Relaxed structures: CuBSSe

One point defect at a time was put into CuBSSe: S-on-B antisite; Cu vacancy. The perfect cell has 32 atoms. Its lattice was held, and the atoms relaxed.

A neutral S-on-B antisite in CuBSSe (I212121), 32-atom cell, relaxed in r2SCAN:
32
Lattice="-5.0327 -5.2362 0 -5.0327 5.2362 0 5.0327 0 -9.3545" pbc="T T T"
S -1.298 -2.934 -9.339
S -2.889 2.085 -8.539
Cu -0.217 -1.116 -8.342
Cu 0.251 3.94 -8.327
B 2.536 1.246 -8.249
Se 3.558 -0.116 -7.054
Se -3.542 -2.749 -6.942
Se -1.687 -0.04 -6.918
Se 1.02 -2.408 -6.713
B -2.448 -1.443 -5.71
Cu -0.128 1.203 -5.725
B -2.608 3.972 -5.725
Cu -5.145 1.125 -5.573
S -1.257 2.959 -4.762
S -3.76 -0.415 -4.665
S 1.252 -0.232 -4.601
S -1.249 -2.397 -4.531
Cu -2.37 1.206 -3.874
B -5.051 -1.333 -3.592
Cu -2.484 -3.981 -3.519
B 0.071 -1.352 -3.544
Se -3.689 2.617 -2.504
Se -4.073 -2.683 -2.37
Se -1.108 -0.091 -2.361
Se -5.958 0.011 -2.303
B -4.693 1.326 -1.268
B -5.179 -3.952 -1.164
Cu -2.509 -1.536 -0.973
Cu -7.526 -1.206 -0.957
S -5.739 2.453 -0.285
S -8.924 0.37 -0.093
S -3.678 0.228 -0.035

A neutral S-on-B antisite in CuBSSe (I212121), 32-atom cell, relaxed in PBEsol:
32
Lattice="-4.9752 -5.1936 0 -4.9752 5.1936 0 4.9752 0 -9.3304" pbc="T T T"
S -1.279 -2.909 -9.306
S -2.795 2.085 -8.522
Cu -0.234 -1.106 -8.338
Cu 0.263 3.914 -8.295
B 2.506 1.232 -8.222
Se 3.526 -0.121 -7.036
Se -3.52 -2.741 -6.913
Se -1.7 -0.024 -6.922
Se 0.988 -2.381 -6.705
B -2.432 -1.435 -5.7
Cu -0.157 1.182 -5.688
B -2.593 3.939 -5.715
Cu -5.091 1.116 -5.55
S -1.242 2.94 -4.755
S -3.714 -0.403 -4.654
S 1.231 -0.216 -4.587
S -1.231 -2.378 -4.526
Cu -2.322 1.19 -3.883
B -4.994 -1.319 -3.58
Cu -2.446 -3.945 -3.524
B 0.074 -1.342 -3.53
Se -3.621 2.594 -2.498
Se -4.021 -2.666 -2.364
Se -1.111 -0.102 -2.347
Se -5.898 0.012 -2.291
B -4.628 1.305 -1.272
B -5.118 -3.927 -1.156
Cu -2.509 -1.522 -0.954
Cu -7.425 -1.208 -0.935
S -5.659 2.462 -0.299
S -8.804 0.358 -0.101
S -3.647 0.217 -0.026

A neutral S-on-B antisite in CuBSSe (I212121), 32-atom cell, relaxed in r2SCAN+D4:
32
Lattice="-5.0116 -5.2172 0 -5.0116 5.2172 0 5.0116 0 -9.3182" pbc="T T T"
S -1.292 -2.92 -9.301
S -2.875 2.089 -8.496
Cu -0.223 -1.104 -8.32
Cu 0.251 3.925 -8.297
B 2.526 1.24 -8.217
Se 3.543 -0.122 -7.03
Se -3.53 -2.742 -6.914
Se -1.689 -0.033 -6.897
Se 0.998 -2.398 -6.686
B -2.44 -1.438 -5.69
Cu -0.129 1.195 -5.704
B -2.603 3.954 -5.705
Cu -5.133 1.116 -5.546
S -1.252 2.945 -4.749
S -3.744 -0.412 -4.648
S 1.246 -0.228 -4.584
S -1.245 -2.387 -4.511
Cu -2.355 1.198 -3.862
B -5.032 -1.329 -3.579
Cu -2.472 -3.968 -3.507
B 0.073 -1.346 -3.527
Se -3.664 2.611 -2.494
Se -4.054 -2.673 -2.361
Se -1.102 -0.092 -2.347
Se -5.933 0.011 -2.295
B -4.665 1.318 -1.27
B -5.155 -3.935 -1.157
Cu -2.493 -1.533 -0.969
Cu -7.493 -1.197 -0.943
S -5.713 2.433 -0.282
S -8.879 0.376 -0.085
S -3.659 0.223 -0.038

A neutral Cu vacancy in CuBSSe (I212121), 32-atom cell, relaxed in r2SCAN:
31
Lattice="-5.0327 -5.2362 0 -5.0327 5.2362 0 5.0327 0 -9.3545" pbc="T T T"
S -1.221 -2.913 -9.293
S -3.772 0.313 -9.346
S 1.221 0.295 -9.293
S -1.261 2.305 -9.346
B 2.516 1.309 -8.306
Cu 0 3.927 -8.343
B -2.516 1.309 -8.186
Se -1.423 -0.085 -7.106
Se -3.609 2.703 -7.106
Se -3.569 -2.629 -7.011
Se 3.569 0.011 -7.011
B -2.503 -1.283 -5.813
B -2.53 3.901 -5.813
Cu -0.038 1.265 -5.735
Cu -4.995 1.353 -5.735
S -1.257 -2.309 -4.678
S -3.777 -0.295 -4.697
S 1.257 -0.309 -4.678
S -1.256 2.913 -4.697
Cu -2.516 -3.927 -3.659
Cu -2.516 1.309 -3.674
B -5.033 -1.309 -3.582
B 0 -1.309 -3.564
Se -3.981 -2.611 -2.325
Se -6.085 -0.007 -2.325
Se -1.065 -0.002 -2.324
Se -3.968 2.62 -2.324
B -5.06 -3.912 -1.067
B -5.006 1.294 -1.067
Cu -7.528 -1.327 -0.961
Cu -2.538 -1.292 -0.961

A neutral Cu vacancy in CuBSSe (I212121), 32-atom cell, relaxed in PBEsol:
31
Lattice="-4.9752 -5.1936 0 -4.9752 5.1936 0 4.9752 0 -9.3304" pbc="T T T"
S -1.198 -2.875 -9.257
S -3.727 0.304 -9.324
S 1.198 0.278 -9.257
S -1.249 2.293 -9.324
B 2.488 1.298 -8.278
Cu 0 3.895 -8.336
B -2.488 1.298 -8.165
Se 1.39 -2.499 -7.102
Se -1.39 -0.097 -7.102
Se -3.542 -2.611 -6.991
Se 3.542 0.014 -6.991
B -2.473 -1.275 -5.799
B -2.502 3.872 -5.799
Cu -0.045 1.25 -5.709
Cu -4.93 1.347 -5.709
S -1.243 -2.298 -4.666
S -3.733 -0.285 -4.689
S 1.243 -0.299 -4.666
S -1.242 2.882 -4.689
Cu -2.488 -3.895 -3.66
Cu -2.488 1.298 -3.68
B -4.975 -1.298 -3.574
B 0 -1.298 -3.551
Se -3.922 -2.586 -2.319
Se -6.028 -0.01 -2.319
Se -1.063 0.002 -2.316
Se -3.912 2.595 -2.316
B -5 -3.877 -1.066
B -4.951 1.28 -1.066
Cu -7.446 -1.321 -0.947
Cu -2.504 -1.276 -0.947

A neutral Cu vacancy in CuBSSe (I212121), 32-atom cell, relaxed in r2SCAN+D4:
31
Lattice="-5.0116 -5.2172 0 -5.0116 5.2172 0 5.0116 0 -9.3182" pbc="T T T"
S -1.212 -2.897 -9.252
S -3.756 0.31 -9.311
S 1.212 0.289 -9.252
S -1.256 2.298 -9.311
B 2.506 1.304 -8.271
Cu 0 3.913 -8.313
B -2.506 1.304 -8.155
Se -1.412 -0.089 -7.085
Se -3.6 2.698 -7.085
Se -3.557 -2.62 -6.982
Se 3.557 0.012 -6.982
B -2.491 -1.279 -5.792
B -2.521 3.888 -5.792
Cu -0.04 1.259 -5.711
Cu -4.972 1.35 -5.711
S -1.251 -2.302 -4.659
S -3.761 -0.292 -4.681
S 1.251 -0.306 -4.659
S -1.251 2.9 -4.681
Cu -2.506 1.304 -3.663
Cu -2.506 -3.913 -3.647
B -5.012 -1.304 -3.569
B 0 -1.304 -3.547
Se -3.962 -2.601 -2.317
Se -6.061 -0.008 -2.317
Se -1.063 -0.001 -2.313
Se -3.948 2.61 -2.313
B -5.038 -3.897 -1.063
B -4.985 1.288 -1.063
Cu -7.495 -1.322 -0.954
Cu -2.529 -1.287 -0.954
